Relaxed structures: GeBiTe3

One point defect at a time was put into GeBiTe3: Te vacancy (3-fold site); Te vacancy (6-fold site); F interstitial. The perfect cell has 30 atoms. Its lattice was held, and the atoms relaxed.

GeBiTe3 (P-1), relaxed in rVV10:
{"group": "P-1", "cell": {"a": 4.336, "b": 7.342, "c": 10.437, "alpha": 99.72, "beta": 90.0, "gamma": 90.0}, "sites": [["Bi", "2i", 0.2508, 0.8596, 0.8203], ["Ge", "2i", 0.2511, 0.6644, 0.2294], ["Te", "2i", 0.2492, 0.4678, 0.6316], ["Te", "2i", 0.2499, 0.0214, 0.3695], ["Te", "2i", 0.2508, 0.2692, 0.9872]]}

A neutral Te vacancy (3-fold site) in GeBiTe3 (P-1), 30-atom cell, relaxed in rVV10:
29
Lattice="7.3381 -4.3359 -0.2337 -1.4345 4.3359 10.3382 -7.3381 -8.6719 0.2337" pbc="T T T"
Te 5.347 -5.431 0.085
Te -2.035 -5.413 0.226
Te -1.95 -9.736 0.347
Bi 0.73 -9.76 1.704
Bi 0.743 -5.404 1.878
Bi 0.811 -1.101 1.9
Ge -2.805 -3.038 2.204
Ge -2.759 -7.777 2.275
Ge 4.524 -3.29 2.33
Te 3.325 -5.421 3.74
Te 3.385 -1.107 3.749
Te -0.378 -7.617 3.77
Te -0.472 -3.233 3.785
Te -0.34 1.1 3.817
Te -1.071 -9.777 6.528
Te 2.526 -3.271 6.476
Te -1.047 -1.066 6.547
Te -4.794 -7.551 6.599
Te -1.066 -5.416 6.553
Te -4.796 -3.275 6.622
Ge 1.394 -1.04 7.937
Ge 1.408 -5.465 7.96
Ge -5.961 -5.422 8.071
Bi -2.153 -7.599 8.333
Bi -2.2 -3.19 8.459
Bi -2.215 1.053 8.561
Te 0.514 -3.23 10.145
Te 0.587 1.114 10.167
Te -6.8 -3.293 10.385

A neutral Te vacancy (3-fold site) in GeBiTe3 (P-1), 30-atom cell, relaxed in r2SCAN+rVV10:
29
Lattice="7.2037 -4.1951 -0.2149 -1.3821 4.1951 10.3259 -7.2037 -8.3901 0.2149" pbc="T T T"
Te 5.243 -5.249 0.133
Te -1.997 -5.223 0.226
Te -1.887 -9.419 0.388
Bi 0.752 -9.444 1.686
Bi 0.71 -5.223 1.837
Bi 0.796 -1.073 1.855
Ge -2.76 -2.944 2.185
Ge -2.711 -7.516 2.263
Ge 4.47 -3.197 2.33
Te -0.393 -7.364 3.7
Te 3.251 -5.221 3.699
Te -0.501 -3.129 3.715
Te 3.329 -1.096 3.688
Te -0.342 1.053 3.762
Te 2.504 -3.176 6.523
Te -1.009 -9.457 6.56
Te -4.691 -7.311 6.621
Te -0.992 -5.233 6.609
Te -0.994 -1.03 6.6
Te -4.692 -3.159 6.665
Ge 1.377 -1.014 7.934
Ge 1.397 -5.278 7.982
Ge -5.84 -5.252 8.067
Bi -2.074 -7.356 8.357
Bi -2.127 -3.086 8.502
Bi -2.136 1.023 8.593
Te 0.525 -3.115 10.094
Te 0.609 1.076 10.104
Te -6.664 -3.197 10.309

A neutral Te vacancy (6-fold site) in GeBiTe3 (P-1), 30-atom cell, relaxed in rVV10:
29
Lattice="7.3381 -4.3359 -0.2337 -1.4345 4.3359 10.3382 -7.3381 -8.6719 0.2337" pbc="T T T"
Te 5.349 -5.371 -0.043
Te -1.997 -5.426 0.149
Bi 0.763 -5.403 1.817
Bi 0.783 -1.088 1.848
Bi 0.892 -9.791 1.937
Ge 4.51 -3.331 2.261
Ge -2.806 -3.192 2.314
Ge -2.802 -7.593 2.362
Te 3.397 -1.092 3.639
Te 3.349 -5.405 3.683
Te -0.395 -7.562 3.782
Te -3.941 -5.482 3.843
Te -0.433 -3.253 3.785
Te -0.402 1.054 3.866
Te -1.037 -5.409 6.486
Te 2.551 -3.222 6.46
Te -1.073 -9.701 6.58
Te -4.869 -7.631 6.65
Te -4.833 -3.24 6.638
Te -1.07 -1.13 6.613
Ge 1.402 -5.409 7.908
Ge 1.413 -1.104 7.999
Ge -5.956 -5.409 8.137
Bi -2.183 -7.577 8.4
Bi -2.201 -3.238 8.428
Bi -2.221 1.096 8.596
Te 0.503 -3.29 10.179
Te 0.592 1.131 10.179
Te -6.806 -3.254 10.392

A neutral Te vacancy (6-fold site) in GeBiTe3 (P-1), 30-atom cell, relaxed in r2SCAN+rVV10:
29
Lattice="7.2037 -4.1951 -0.2149 -1.3821 4.1951 10.3259 -7.2037 -8.3901 0.2149" pbc="T T T"
Te 5.265 -5.177 -0.017
Te -1.962 -5.248 0.165
Bi 0.727 -5.226 1.779
Bi 0.747 -1.051 1.823
Bi 0.817 -9.472 1.876
Ge -2.778 -3.082 2.231
Ge -2.763 -7.365 2.325
Ge 4.429 -3.214 2.269
Te 3.271 -5.23 3.623
Te 3.311 -1.065 3.624
Te -0.43 -7.307 3.726
Te -3.925 -5.3 3.715
Te -0.484 -3.152 3.698
Te -0.417 1.012 3.821
Te -0.931 -5.226 6.524
Te 2.553 -3.124 6.527
Te -1.002 -9.369 6.655
Te -4.751 -7.384 6.68
Te -4.691 -3.135 6.672
Te -0.995 -1.117 6.701
Ge 1.417 -5.245 7.93
Ge 1.424 -1.064 8.037
Ge -5.806 -5.227 8.135
Bi -2.091 -7.301 8.436
Bi -2.105 -3.165 8.478
Bi -2.125 1.062 8.647
Te 0.545 -3.183 10.148
Te 0.619 1.09 10.153
Te -6.64 -3.145 10.327

A neutral F interstitial in GeBiTe3 (P-1), 30-atom cell, relaxed in rVV10:
31
Lattice="7.3381 -4.3359 -0.2337 -1.4345 4.3359 10.3382 -7.3381 -8.6719 0.2337" pbc="T T T"
Te 5.355 -5.432 -0.114
Te -1.997 -9.84 0.221
Te -1.86 -5.406 0.24
Bi 0.706 -1.104 1.666
Bi 0.92 -9.732 1.777
Bi 0.794 -5.485 1.971
F 3.776 -3.943 2.155
Ge -2.813 -7.484 2.323
Ge 4.841 -2.443 2.315
Ge -2.79 -3.297 2.487
Te 3.302 -0.852 3.738
Te -0.41 -7.591 3.762
Te -0.317 -3.235 3.773
Te -0.307 1.063 3.788
Te -3.932 -5.463 3.904
Te 3.295 -5.817 4.138
Te 2.519 -3.209 6.367
Te -1.035 -9.782 6.541
Te -1.044 -5.403 6.505
Te -1.02 -1.088 6.533
Te -4.785 -3.139 6.584
Te -4.821 -7.619 6.696
Ge 1.358 -5.32 7.899
Ge 1.409 -1.112 7.881
Ge -6.026 -5.619 8.297
Bi -2.139 -7.641 8.438
Bi -2.098 -3.16 8.435
Bi -2.252 1.144 8.485
Te 0.511 1.133 10
Te 0.6 -3.246 10.138
Te -6.729 -3.206 10.329

A neutral F interstitial in GeBiTe3 (P-1), 30-atom cell, relaxed in r2SCAN+rVV10:
31
Lattice="7.2037 -4.1951 -0.2149 -1.3821 4.1951 10.3259 -7.2037 -8.3901 0.2149" pbc="T T T"
Te 5.26 -5.247 -0.11
Te -1.968 -9.518 0.274
Te -1.797 -5.227 0.286
Bi 0.683 -1.061 1.606
Bi 0.892 -9.423 1.734
Bi 0.784 -5.307 1.954
F 3.69 -3.797 2.132
Ge -2.749 -7.232 2.295
Ge 4.738 -2.366 2.317
Ge -2.744 -3.18 2.508
Te -0.428 -7.349 3.705
Te -0.318 -3.114 3.717
Te 3.234 -0.807 3.684
Te -0.343 1.021 3.724
Te -3.869 -5.283 3.841
Te 3.222 -5.66 4.168
Te 2.505 -3.104 6.408
Te -0.976 -5.223 6.523
Te -0.971 -9.47 6.586
Te -4.667 -3.052 6.611
Te -0.949 -1.062 6.584
Te -4.702 -7.375 6.747
Ge 1.346 -5.154 7.878
Ge 1.411 -1.079 7.906
Ge -5.89 -5.427 8.289
Bi -2.064 -7.39 8.456
Bi -2.009 -3.063 8.46
Bi -2.18 1.096 8.493
Te 0.527 1.087 9.957
Te 0.618 -3.15 10.092
Te -6.566 -3.081 10.275
